Relaxed structures: Ge2CO6

In Ge2CO6, every O atom was replaced by Se or Te. Each began in the structure of Ge2CO6, and the atoms and the lattice relaxed within its symmetry.

Ge2CSe6 (C222), unstable to distortion according to a learned potential, relaxed in PBEsol (VASP):
{"group": "C222", "cell": {"a": 6.318, "b": 12.128, "c": 6.904}, "sites": [["C", "2b", 0, 0.5, 0], ["Ge", "4k", 0.25, 0.25, 0.3171], ["Se", "4h", 0, 0.1444, 0.5], ["Se", "8l", 0.2326, 0.4287, 0.1521]]}

Ge2CTe6 (C222), unstable to distortion according to a learned potential, relaxed in PBEsol (VASP):
{"group": "C222", "cell": {"a": 6.781, "b": 13.383, "c": 7.576}, "sites": [["C", "2b", 0, 0.5, 0], ["Ge", "4k", 0.25, 0.25, 0.3174], ["Te", "4h", 0, 0.1401, 0.5], ["Te", "8l", 0.2396, 0.4276, 0.1518]]}
